Relaxed structures: Fe11Si5

In Fe11Si5, one Fe atom in 22 (next to 8 Fe) was replaced by Ge, As or Sb. All runs used one cell of 32 atoms, in which the atoms and the lattice relaxed.

Ge substituting for Fe (next to 8 Fe) in Fe11Si5 (Pm-3m), 1 in 22, spin-polarized, relaxed in PBEsol:
{"group": "I4/mmm", "cell": {"a": 7.797, "c": 11.007}, "sites": [["Fe", "2a", 0, 0, 0], ["Fe", "8f", 0.25, 0.25, 0.25], ["Fe", "16n", 0, 0.2517, 0.377], ["Fe", "16n", 0, 0.2531, 0.1244], ["Ge", "2b", 0, 0, 0.5], ["Si", "4c", 0, 0.5, 0], ["Si", "4d", 0, 0.5, 0.25], ["Si", "4e", 0, 0, 0.2461], ["Si", "8h", 0.2461, 0.2461, 0]]}

As substituting for Fe (next to 8 Fe) in Fe11Si5 (Pm-3m), 1 in 22, spin-polarized, relaxed in PBEsol:
{"group": "I4/mmm", "cell": {"a": 7.802, "c": 11.017}, "sites": [["As", "2b", 0, 0, 0.5], ["Fe", "2a", 0, 0, 0], ["Fe", "8f", 0.25, 0.25, 0.25], ["Fe", "16n", 0, 0.2488, 0.3783], ["Fe", "16n", 0, 0.2541, 0.1246], ["Si", "4c", 0, 0.5, 0], ["Si", "4d", 0, 0.5, 0.25], ["Si", "4e", 0, 0, 0.2434], ["Si", "8h", 0.244, 0.244, 0]]}

Sb substituting for Fe (next to 8 Fe) in Fe11Si5 (Pm-3m), 1 in 22, spin-polarized, relaxed in PBEsol:
{"group": "I4/mmm", "cell": {"a": 7.86, "c": 11.056}, "sites": [["Fe", "2a", 0, 0, 0], ["Fe", "8f", 0.25, 0.25, 0.25], ["Fe", "16n", 0, 0.2527, 0.1245], ["Fe", "16n", 0, 0.2574, 0.3752], ["Sb", "2b", 0, 0, 0.5], ["Si", "4c", 0, 0.5, 0], ["Si", "4d", 0, 0.5, 0.25], ["Si", "4e", 0, 0, 0.2421], ["Si", "8h", 0.2425, 0.2425, 0]]}
